Crystal record: Hg4ZnSeTe4 (I-4)

The starting structure is that of HgTe (F-43m), with 1/5 of the Hg replaced by Zn and 1/5 of the Te replaced by Se in one ordered arrangement.

We optimised the atoms and lattice with plane-wave r2SCAN in VASP, keeping the symmetry. For comparison we relaxed it with PBE (GPAW) and the machine-learned potential SevenNet-l3i5.

Computing times, on virtual CPUs of a shared server
Method | k-points | One run
r2SCAN (VASP) | 4×4×4 | not given
r2SCAN (GPAW) | 4×4×4 | 2.3 min on 8 CPUs
PBE (GPAW) | 4×4×4 | 3 min on 2 CPUs
SCAN (VASP) | 4×4×4 | not given
SevenNet-l3i5 | n/a | under 1 s on 1 CPU
One run is the wall time to compute the 10-atom cell from scratch, at fixed geometry with those k-points, plus any analysis of its bands, orbitals and charges, which differs between methods.

The crystal is tetragonal (I-4). Its primitive cell in fractional coordinates:
a, b, c = 7.838, 7.838, 7.838 Å; α, β, γ = 99.65°, 99.65°, 131.67°
Zn 0.75 0.25 0.5
Se 0 0 0
Te 0.7877 0.5761 0.3984
Te 0.4239 0.8223 0.2116
Te 0.6107 0.2123 0.7884
Te 0.1777 0.3893 0.6016
Hg 0.9647 0.669 0.1033
Hg 0.5656 0.8614 0.8967
Hg 0.1386 0.0353 0.7043
Hg 0.331 0.4344 0.2957

Zn has 4 Te at 2.65 Å; Hg has 1 Se at 2.70 and 3 Te at 2.83 to 2.85 Å.

Property | r2SCAN | PBE | SevenNet-l3i5
Formation energy (eV/atom) | −0.275 | −0.260 | −0.239
Volume per atom (Å³) | 32.81 | 33.88 | 34.10
Bulk modulus (GPa) | n/a | n/a | 37
Highest TO phonon at Γ (cm⁻¹) | n/a | n/a | 162

It has no band gap in r2SCAN. The force field Stillinger-Weber disagrees on the highest TO phonon at Γ, giving 252 cm⁻¹.

At 0 K, local-orbital PBEsol in the program SIESTA finds no imaginary vibration at the zone centre.